Relaxed structures: In2AlP2As

In In2AlP2As, every In atom was replaced by Ga or Sb. Each began in the structure of In2AlP2As, and the atoms and the lattice relaxed within its symmetry.

Ga2AlP2As (P3m1), relaxed in PBEsol (VASP):
{"group": "P3m1", "cell": {"a": 3.903, "c": 9.569}, "sites": [["Al", "1a", 0, 0, 0.6736], ["As", "1a", 0, 0, 0.4169], ["Ga", "1b", "1/3", "2/3", 0.0005], ["Ga", "1c", "2/3", "1/3", 0.3257], ["P", "1b", "1/3", "2/3", 0.7532], ["P", "1c", "2/3", "1/3", 0.0801]]}

Sb2AlP2As (P3m1), unstable to distortion according to a learned potential, relaxed in PBEsol (VASP):
{"group": "P3m1", "cell": {"a": 3.836, "c": 13.14}, "sites": [["Al", "1a", 0, 0, 0.663], ["As", "1a", 0, 0, 0.466], ["P", "1b", "1/3", "2/3", 0.7095], ["P", "1c", "2/3", "1/3", 0.083], ["Sb", "1b", "1/3", "2/3", 0.9765], ["Sb", "1c", "2/3", "1/3", 0.3521]]}

Sb2AlP2As (P3m1), held on the lattice of In2AlP2As, relaxed in PBEsol (VASP):
{"group": "P3m1", "cell": {"a": 4.103, "c": 10.094}, "sites": [["Al", "1a", 0, 0, 0.7414], ["As", "1a", 0, 0, 0.4702], ["P", "1b", "1/3", "2/3", 0.6604], ["P", "1c", "2/3", "1/3", 0.0845], ["Sb", "1b", "1/3", "2/3", 0.9561], ["Sb", "1c", "2/3", "1/3", 0.3375]]}
